Crystal record: Mg4RhPd2Ag (R-3m)

The starting structure is a calculated one from the Alexandria database (agm004799782).

The geometry is from r2SCAN (VASP, 450 eV cutoff) under symmetry constraints. Values from the machine-learned potential SevenNet-0 follow a separate relaxation.

Computing times, on virtual CPUs of a shared Intel Xeon server
Method | k-points | One run
r2SCAN (VASP) | 9×9×9 | not given
r2SCAN (GPAW) | 9×9×9 | 16 min on 8 CPUs
HSE03 (VASP) | 8×8×8 | not given
SevenNet-0 | n/a | under 1 s on 1 CPU
PBEsol+DMFT (w2dynamics) | 10×10×10 | not given
One run is the wall time to compute the 8-atom cell from scratch, at fixed geometry with those k-points, plus any analysis of its bands, orbitals and charges, which differs between methods. HSE03 (VASP) takes its exact exchange from every second k-point along each axis. DMFT's k-points and times are for primitive cells, which can have fewer atoms, and one run covers its bands and all the iterations of its loop.

The density of states is a broadened average over interpolated bands, and can be 20% or more from the value at the Fermi level itself. The k-mesh alone can make changes of about 3% in the density of states, so its trend here is hardly resolved.

The crystal is trigonal (R-3m). Its primitive cell in extended XYZ format, in Å:
8
Lattice="1.2926 -3.6576 -2.2397 -1.2926 3.6576 -2.2397 6.4679 3.6573 2.2397" pbc="T T T"
Mg 2.501 0.884 0
Mg 3.967 2.774 -2.24
Mg 1.213 -0.943 -2.24
Mg 5.255 4.6 0
Rh 0 0 0
Pd 5.145 1.818 0
Pd 1.323 1.839 -2.24
Ag 2.588 3.657 0

At 0 K, PBEsol in the program VASP finds almost no stiffness against one strain.

Formation energy (eV/atom): r2SCAN gives −0.544, SevenNet-0 gives −0.573
Volume per atom (Å³): r2SCAN gives 15.89, SevenNet-0 gives 16.50
Bulk modulus (GPa): SevenNet-0 gives 92
Density of states at E_F (states/eV per atom): r2SCAN gives 0.40

It has no band gap in r2SCAN. It has none in HSE03 either. Dynamical mean-field theory (PBEsol+DMFT in w2dynamics; U = 4.5 eV and J = 0.67 eV on Rh d) describes the paramagnet at 600 K. Such results depend on U and J. The paramagnet is a Fermi liquid. It has a mass enhancement of 1.0 and no large unscreened d moment.